Relaxed structures: Sn8GeSi7

In Sn8GeSi7, one Sn atom in 16 (site 2 of 4) was replaced by Ga, As or In. All runs used one cell of 32 atoms, in which the atoms and the lattice relaxed.

Sn8GeSi7 (P-4), relaxed in r2SCAN+rVV10:
{"group": "P-4", "cell": {"a": 5.998, "c": 11.944}, "sites": [["Ge", "1a", 0, 0, 0], ["Si", "1d", 0.5, 0.5, 0.5], ["Si", "2g", 0, 0.5, 0.2275], ["Si", "4h", 0.221, 0.2522, 0.1164], ["Sn", "1b", 0, 0, 0.5], ["Sn", "1c", 0.5, 0.5, 0], ["Sn", "2g", 0, 0.5, 0.7692], ["Sn", "4h", 0.248, 0.7187, 0.3652]]}

Sn8GeSi7 (P-4), relaxed in HSE06:
{"group": "P-4", "cell": {"a": 6.005, "c": 11.996}, "sites": [["Ge", "1a", 0, 0, 0], ["Si", "1d", 0.5, 0.5, 0.5], ["Si", "2g", 0, 0.5, 0.2282], ["Si", "4h", 0.2216, 0.2527, 0.1167], ["Sn", "1b", 0, 0, 0.5], ["Sn", "1c", 0.5, 0.5, 0], ["Sn", "2g", 0, 0.5, 0.7691], ["Sn", "4h", 0.2482, 0.7193, 0.3654]]}

Ga substituting for Sn (site 2 of 4) in Sn8GeSi7 (P-4), 1 in 16, relaxed in r2SCAN:
32
Lattice="-5.9604 5.9627 0 -5.9735 -5.9759 0 5.967 0.0066 12.026" pbc="T T T"
Sn -3.008 -2.973 0.03
Ge -5.954 -0.028 0.026
Ge -0.013 0.022 0.026
Sn -2.959 2.967 0.03
Si -7.479 1.304 1.405
Si -4.448 4.652 1.405
Si -4.528 -1.387 1.487
Si -1.439 1.38 1.487
Ga -5.97 -2.991 2.702
Si -2.983 -0.003 2.715
Si -8.95 -0.01 2.758
Sn -5.964 2.978 2.773
Sn -4.392 -4.397 4.294
Sn -7.549 -1.585 4.294
Sn -1.689 -1.475 4.403
Sn -4.278 1.469 4.403
Si -3.021 -3.009 5.987
Sn -5.993 -0.031 5.982
Sn 0.026 0.024 5.982
Si -2.946 3.003 5.987
Sn -1.499 -4.301 7.616
Sn -4.491 -1.679 7.633
Sn 1.492 -1.668 7.616
Sn -1.476 1.672 7.633
Si -0.003 -2.985 9.277
Sn -2.983 -0.003 9.265
Sn 2.983 0.003 9.27
Si 0.003 2.985 9.31
Si -1.319 -1.512 10.632
Si -4.648 1.505 10.632
Si 1.324 1.504 10.651
Si -1.317 4.465 10.651

Ga substituting for Sn (site 2 of 4) in Sn8GeSi7 (P-4), 1 in 16, relaxed in PBEsol:
32
Lattice="-5.9407 5.9445 0 -5.954 -5.9577 0 5.9473 0.0066 11.977" pbc="T T T"
Sn -2.998 -2.963 0.032
Ge -5.933 -0.027 0.027
Ge -0.014 0.021 0.027
Sn -2.949 2.957 0.032
Si -7.456 1.299 1.4
Si -4.432 4.639 1.4
Si -4.514 -1.383 1.482
Si -1.434 1.376 1.482
Ga -5.951 -2.982 2.683
Si -2.974 -0.003 2.699
Si -8.921 -0.01 2.751
Sn -5.944 2.969 2.758
Sn -4.377 -4.376 4.266
Sn -7.525 -1.588 4.266
Sn -1.684 -1.467 4.387
Sn -4.263 1.461 4.387
Si -3.012 -3.001 5.961
Sn -5.98 -0.035 5.956
Sn 0.033 0.028 5.956
Si -2.935 2.995 5.961
Sn -1.494 -4.285 7.587
Sn -4.478 -1.675 7.603
Sn 1.488 -1.666 7.587
Sn -1.47 1.668 7.603
Si -0.003 -2.976 9.242
Sn -2.974 -0.003 9.231
Sn 2.974 0.003 9.236
Si 0.003 2.976 9.274
Si -1.315 -1.507 10.592
Si -4.633 1.501 10.592
Si 1.319 1.501 10.61
Si -1.313 4.45 10.61

Ga substituting for Sn (site 2 of 4) in Sn8GeSi7 (P-4), 1 in 16, relaxed in r2SCAN+rVV10:
32
Lattice="-5.9398 5.9422 0 -5.9528 -5.9552 0 5.9463 0.0065 11.9855" pbc="T T T"
Sn -2.998 -2.963 0.031
Ge -5.933 -0.028 0.026
Ge -0.013 0.022 0.026
Sn -2.948 2.956 0.031
Si -7.453 1.299 1.4
Si -4.433 4.636 1.4
Si -4.514 -1.382 1.483
Si -1.433 1.376 1.483
Ga -5.95 -2.981 2.691
Si -8.919 -0.01 2.75
Si -2.973 -0.003 2.705
Sn -5.943 2.968 2.764
Sn -4.378 -4.381 4.277
Sn -7.521 -1.581 4.277
Sn -1.684 -1.47 4.389
Sn -4.262 1.464 4.389
Si -3.012 -3 5.966
Sn -5.972 -0.031 5.962
Sn 0.026 0.025 5.962
Si -2.934 2.994 5.966
Sn -1.494 -4.286 7.59
Sn -4.476 -1.673 7.608
Sn 1.487 -1.662 7.59
Sn -1.47 1.667 7.608
Si -0.003 -2.974 9.245
Sn -2.973 -0.003 9.234
Sn 2.973 0.003 9.239
Si 0.003 2.974 9.28
Si -1.314 -1.506 10.597
Si -4.633 1.499 10.597
Si 1.319 1.498 10.616
Si -1.313 4.45 10.616

As substituting for Sn (site 2 of 4) in Sn8GeSi7 (P-4), 1 in 16, relaxed in r2SCAN:
32
Lattice="-5.9906 5.9885 0 -6.0478 -6.0458 0 6.0192 0.0286 11.8586" pbc="T T T"
Ge -6.054 -5.998 0.027
Sn -9.01 -3.056 0.019
Sn -3.058 -3.018 0.019
Ge -6.013 -0.077 0.027
Si -7.531 1.29 1.363
Si -4.479 4.669 1.363
Si -4.526 -1.384 1.473
Si -1.493 1.355 1.473
Si -9.029 -0.043 2.649
As -6.034 -3.037 2.678
Si -3.01 -0.014 2.704
Sn -6.005 2.98 2.714
Sn -4.407 -4.516 4.26
Sn -7.66 -1.558 4.26
Sn -1.707 -1.508 4.332
Sn -4.312 1.48 4.332
Si -3.073 -3.017 5.898
Sn -5.998 -0.053 5.906
Sn -0.022 0.025 5.906
Si -2.946 2.989 5.898
Sn -1.546 -4.357 7.486
Sn 1.517 -1.66 7.486
Sn -4.543 -1.724 7.568
Sn -1.476 1.695 7.568
Si -0.014 -3.009 9.098
Sn -3.01 -0.014 9.141
Sn 3.01 0.014 9.134
Si 0.014 3.009 9.227
Si -1.322 -1.542 10.471
Si -4.697 1.513 10.471
Si 1.354 1.501 10.536
Si -1.325 4.516 10.536

As substituting for Sn (site 2 of 4) in Sn8GeSi7 (P-4), 1 in 16, relaxed in PBEsol:
32
Lattice="-5.9754 5.9726 0 -6.032 -6.0292 0 6.0037 0.0283 11.7964" pbc="T T T"
Ge -6.038 -5.975 0.027
Sn -8.983 -3.048 0.018
Sn -3.052 -3.01 0.018
Ge -5.998 -0.082 0.027
Si -7.51 1.288 1.35
Si -4.469 4.656 1.35
Si -4.519 -1.387 1.468
Si -1.484 1.358 1.468
Si -9.005 -0.042 2.628
As -6.018 -3.029 2.663
Si -3.002 -0.014 2.683
Sn -5.99 2.972 2.695
Sn -4.394 -4.506 4.233
Sn -7.641 -1.551 4.233
Sn -1.707 -1.503 4.308
Sn -4.297 1.475 4.308
Si -3.069 -3.01 5.866
Sn -5.979 -0.057 5.877
Sn -0.025 0.029 5.877
Si -2.934 2.982 5.866
Sn -1.543 -4.346 7.445
Sn 1.515 -1.655 7.445
Sn -4.532 -1.727 7.537
Sn -1.472 1.699 7.537
Si -0.014 -3 9.044
Sn -3.002 -0.014 9.096
Sn 3.002 0.014 9.09
Si 0.014 3 9.195
Si -1.318 -1.539 10.412
Si -4.685 1.511 10.412
Si 1.353 1.493 10.488
Si -1.325 4.508 10.488

As substituting for Sn (site 2 of 4) in Sn8GeSi7 (P-4), 1 in 16, relaxed in r2SCAN+rVV10:
32
Lattice="-5.9712 5.9688 0 -6.0292 -6.0268 0 6.0002 0.029 11.8074" pbc="T T T"
Ge -6.036 -5.976 0.027
Sn -8.98 -3.048 0.018
Sn -3.05 -3.008 0.018
Ge -5.994 -0.08 0.027
Si -7.506 1.286 1.355
Si -4.466 4.654 1.355
Si -4.514 -1.381 1.469
Si -1.486 1.352 1.469
Si -9 -0.044 2.636
As -6.015 -3.028 2.666
Si -3 -0.015 2.69
Sn -5.986 2.97 2.702
Sn -4.394 -4.503 4.239
Sn -7.636 -1.553 4.239
Sn -1.704 -1.503 4.314
Sn -4.297 1.474 4.314
Si -3.067 -3.008 5.872
Sn -5.978 -0.056 5.88
Sn -0.023 0.027 5.88
Si -2.933 2.979 5.872
Sn -1.542 -4.344 7.451
Sn -4.53 -1.721 7.539
Sn 1.513 -1.654 7.451
Sn -1.47 1.692 7.539
Si -0.014 -2.999 9.054
Sn -3 -0.015 9.102
Sn 3 0.015 9.094
Si 0.014 2.999 9.195
Si -1.317 -1.537 10.424
Si -4.683 1.508 10.424
Si 1.351 1.493 10.494
Si -1.322 4.505 10.494

As substituting for Sn (site 2 of 4) in Sn8GeSi7 (P-4), 1 in 16, relaxed in HSE06:
32
Lattice="-5.9808 5.977 0 -6.0284 -6.0246 0 6.0046 0.0238 11.8777" pbc="T T T"
Ge -6.034 -5.98 0.026
Sn -8.986 -3.04 0.02
Sn -3.047 -3.008 0.02
Ge -5.999 -0.069 0.026
Si -7.514 1.298 1.367
Si -4.471 4.655 1.367
Si -4.513 -1.379 1.469
Si -1.492 1.355 1.469
As -6.016 -3.024 2.695
Si -9.007 -0.036 2.664
Si -3.002 -0.012 2.71
Sn -5.993 2.977 2.727
Sn -4.393 -4.5 4.272
Sn -7.64 -1.549 4.272
Sn -1.702 -1.501 4.339
Sn -4.302 1.477 4.339
Si -3.06 -3.007 5.91
Sn -5.981 -0.049 5.917
Sn -0.023 0.026 5.917
Si -2.944 2.983 5.91
Sn -1.536 -4.347 7.498
Sn 1.512 -1.654 7.498
Sn -4.53 -1.716 7.578
Sn -1.474 1.692 7.578
Si -0.012 -3 9.109
Sn 3.002 0.012 9.146
Sn -3.002 -0.012 9.151
Si 0.012 3 9.237
Si -1.323 -1.537 10.483
Si -4.682 1.513 10.483
Si 1.355 1.497 10.546
Si -1.331 4.503 10.546

In substituting for Sn (site 2 of 4) in Sn8GeSi7 (P-4), 1 in 16, relaxed in r2SCAN:
32
Lattice="-5.9719 5.9724 0 -6.0201 -6.0207 0 5.996 0.0242 12.0684" pbc="T T T"
Sn -3.009 -2.992 0.005
Sn -2.987 2.967 0.005
Si -4.493 -1.337 1.422
Si -7.503 1.299 1.405
Si -1.503 1.313 1.422
Si -4.465 4.649 1.405
In -6.008 -3.022 2.712
Si -8.994 -0.036 2.741
Si -2.998 -0.012 2.719
Sn -5.984 2.974 2.78
Sn -4.355 -4.51 4.427
Sn -7.661 -1.535 4.427
Sn -1.704 -1.498 4.397
Sn -4.292 1.474 4.397
Si -3 -3.026 6.033
Sn -5.994 -0.007 6.024
Sn -0.002 -0.017 6.024
Si -2.996 3.001 6.033
Sn -1.493 -4.312 7.684
Sn -4.505 -1.694 7.652
Sn 1.469 -1.684 7.684
Sn -1.491 1.67 7.652
Sn -2.998 -0.012 9.296
Sn 2.998 0.012 9.289
Si 0.012 2.998 9.294
Si -0.012 -2.998 9.355
Si -1.335 -1.516 10.687
Si -4.661 1.492 10.687
Si 1.323 1.53 10.65
Si -1.298 4.466 10.65
Ge 0.014 0.007 12.066
Ge 5.982 0.017 12.066

In substituting for Sn (site 2 of 4) in Sn8GeSi7 (P-4), 1 in 16, relaxed in PBEsol:
32
Lattice="-5.9505 5.951 0 -6.0024 -6.003 0 5.9765 0.026 12.0174" pbc="T T T"
Sn -2.999 -2.981 0.005
Sn -2.978 2.955 0.005
Si -4.48 -1.336 1.418
Si -7.479 1.292 1.399
Si -1.496 1.31 1.418
Si -4.448 4.633 1.399
In -5.989 -3.014 2.697
Si -8.965 -0.039 2.727
Si -2.988 -0.013 2.704
Sn -5.964 2.963 2.764
Sn -4.344 -4.497 4.403
Sn -7.635 -1.532 4.403
Sn -1.704 -1.495 4.377
Sn -4.273 1.469 4.377
Si -2.992 -3.02 6.005
Sn -5.974 -0.005 5.997
Sn -0.002 -0.021 5.997
Si -2.984 2.994 6.005
Sn -4.491 -1.691 7.62
Sn -1.486 1.665 7.62
Sn -1.489 -4.295 7.656
Sn 1.463 -1.682 7.656
Si -0.013 -2.989 9.321
Sn -2.988 -0.013 9.261
Sn 2.988 0.013 9.254
Si 0.013 2.989 9.253
Si -1.333 -1.512 10.646
Si -4.644 1.486 10.646
Si 1.318 1.526 10.606
Si -1.292 4.451 10.606
Ge 0.014 0.007 12.015
Ge 5.962 0.019 12.015

In substituting for Sn (site 2 of 4) in Sn8GeSi7 (P-4), 1 in 16, relaxed in r2SCAN+rVV10:
32
Lattice="-5.9498 5.9505 0 -5.9994 -6.0002 0 5.9746 0.0248 12.0274" pbc="T T T"
Sn -2.999 -2.981 0.005
Sn -2.976 2.956 0.005
Si -4.479 -1.333 1.418
Si -7.475 1.294 1.401
Si -1.496 1.308 1.418
Si -4.449 4.632 1.401
In -5.987 -3.013 2.704
Si -8.962 -0.037 2.731
Si -2.987 -0.012 2.708
Sn -5.962 2.963 2.771
Sn -4.341 -4.496 4.412
Sn -7.633 -1.529 4.412
Sn -1.701 -1.494 4.382
Sn -4.274 1.469 4.382
Si -2.99 -3.017 6.012
Sn -5.971 -0.006 6.003
Sn -0.003 -0.019 6.003
Si -2.985 2.992 6.012
Sn -4.489 -1.689 7.625
Sn -1.485 1.665 7.625
Sn -1.488 -4.296 7.659
Sn 1.463 -1.679 7.659
Si -0.012 -2.988 9.325
Sn -2.987 -0.012 9.264
Sn 2.987 0.012 9.257
Si 0.012 2.988 9.262
Si 1.318 1.524 10.614
Si -1.293 4.451 10.614
Si -1.331 -1.51 10.652
Si -4.643 1.485 10.652
Ge 0.014 0.008 12.025
Ge 5.961 0.017 12.025
